Relaxed structures: Bi2Se

In Bi2Se, every Se atom was replaced by S or Te. Each began in the structure of Bi2Se, and the atoms and the lattice relaxed within its symmetry.

Bi2Se (P-3m1), relaxed in PBE+D3(BJ) (VASP):
{"group": "P-3m1", "cell": {"a": 4.185, "c": 23.958}, "sites": [["Bi", "2c", 0, 0, 0.1317], ["Bi", "2d", "1/3", "2/3", 0.0516], ["Bi", "2d", "1/3", "2/3", 0.2942], ["Bi", "2d", "1/3", "2/3", 0.5401], ["Se", "2c", 0, 0, 0.3639], ["Se", "2d", "1/3", "2/3", 0.7788]]}

Bi2Se (P-3m1), relaxed in r2SCAN+D4 (VASP):
{"group": "P-3m1", "cell": {"a": 4.224, "c": 24.198}, "sites": [["Bi", "2c", 0, 0, 0.1301], ["Bi", "2d", "1/3", "2/3", 0.0542], ["Bi", "2d", "1/3", "2/3", 0.2937], ["Bi", "2d", "1/3", "2/3", 0.5379], ["Se", "2c", 0, 0, 0.3615], ["Se", "2d", "1/3", "2/3", 0.7771]]}

Bi2Se (P-3m1), relaxed in vdW-DF-cx (SIESTA):
{"group": "P-3m1", "cell": {"a": 4.235, "c": 24.134}, "sites": [["Bi", "2c", 0, 0, 0.1305], ["Bi", "2d", "1/3", "2/3", 0.052], ["Bi", "2d", "1/3", "2/3", 0.2937], ["Bi", "2d", "1/3", "2/3", 0.5394], ["Se", "2c", 0, 0, 0.3631], ["Se", "2d", "1/3", "2/3", 0.7787]]}

Bi2S (P-3m1), relaxed in PBE+D3(BJ) (VASP):
{"group": "P-3m1", "cell": {"a": 4.073, "c": 23.75}, "sites": [["Bi", "2c", 0, 0, 0.1394], ["Bi", "2d", "1/3", "2/3", 0.0552], ["Bi", "2d", "1/3", "2/3", 0.2962], ["Bi", "2d", "1/3", "2/3", 0.5426], ["S", "2c", 0, 0, 0.3612], ["S", "2d", "1/3", "2/3", 0.7729]]}

Bi2S (P-3m1), relaxed in vdW-DF-cx (SIESTA):
{"group": "P-3m1", "cell": {"a": 4.123, "c": 23.803}, "sites": [["Bi", "2c", 0, 0, 0.1397], ["Bi", "2d", "1/3", "2/3", 0.0561], ["Bi", "2d", "1/3", "2/3", 0.2967], ["Bi", "2d", "1/3", "2/3", 0.5424], ["S", "2c", 0, 0, 0.3623], ["S", "2d", "1/3", "2/3", 0.7726]]}

Bi2Te (P-3m1), relaxed in PBE+D3(BJ) (VASP):
{"group": "P-3m1", "cell": {"a": 4.368, "c": 24.36}, "sites": [["Bi", "2c", 0, 0, 0.1215], ["Bi", "2d", "1/3", "2/3", 0.0481], ["Bi", "2d", "1/3", "2/3", 0.2919], ["Bi", "2d", "1/3", "2/3", 0.536], ["Te", "2c", 0, 0, 0.3681], ["Te", "2d", "1/3", "2/3", 0.7863]]}

Bi2Te (P-3m1), relaxed in r2SCAN+D4 (VASP):
{"group": "P-3m1", "cell": {"a": 4.408, "c": 24.711}, "sites": [["Bi", "2c", 0, 0, 0.1194], ["Bi", "2d", "1/3", "2/3", 0.0505], ["Bi", "2d", "1/3", "2/3", 0.2914], ["Bi", "2d", "1/3", "2/3", 0.5339], ["Te", "2c", 0, 0, 0.3656], ["Te", "2d", "1/3", "2/3", 0.7846]]}

Bi2Te (P-3m1), relaxed in vdW-DF-cx (SIESTA):
{"group": "P-3m1", "cell": {"a": 4.414, "c": 24.492}, "sites": [["Bi", "2c", 0, 0, 0.1204], ["Bi", "2d", "1/3", "2/3", 0.0485], ["Bi", "2d", "1/3", "2/3", 0.2916], ["Bi", "2d", "1/3", "2/3", 0.5353], ["Te", "2c", 0, 0, 0.3675], ["Te", "2d", "1/3", "2/3", 0.7863]]}

Bi2Te (P-3m1), held on the lattice of Bi2Se, relaxed in PBE+D3(BJ) (VASP):
{"group": "P-3m1", "cell": {"a": 4.185, "c": 23.957}, "sites": [["Bi", "2c", 0, 0, 0.123], ["Bi", "2d", "1/3", "2/3", 0.0458], ["Bi", "2d", "1/3", "2/3", 0.2923], ["Bi", "2d", "1/3", "2/3", 0.538], ["Te", "2c", 0, 0, 0.3705], ["Te", "2d", "1/3", "2/3", 0.7879]]}

Bi2Te (P-3m1), held on the lattice of Bi2Se, relaxed in vdW-DF-cx (SIESTA):
{"group": "P-3m1", "cell": {"a": 4.235, "c": 24.137}, "sites": [["Bi", "2c", 0, 0, 0.1219], ["Bi", "2d", "1/3", "2/3", 0.046], ["Bi", "2d", "1/3", "2/3", 0.2919], ["Bi", "2d", "1/3", "2/3", 0.5373], ["Te", "2c", 0, 0, 0.37], ["Te", "2d", "1/3", "2/3", 0.788]]}
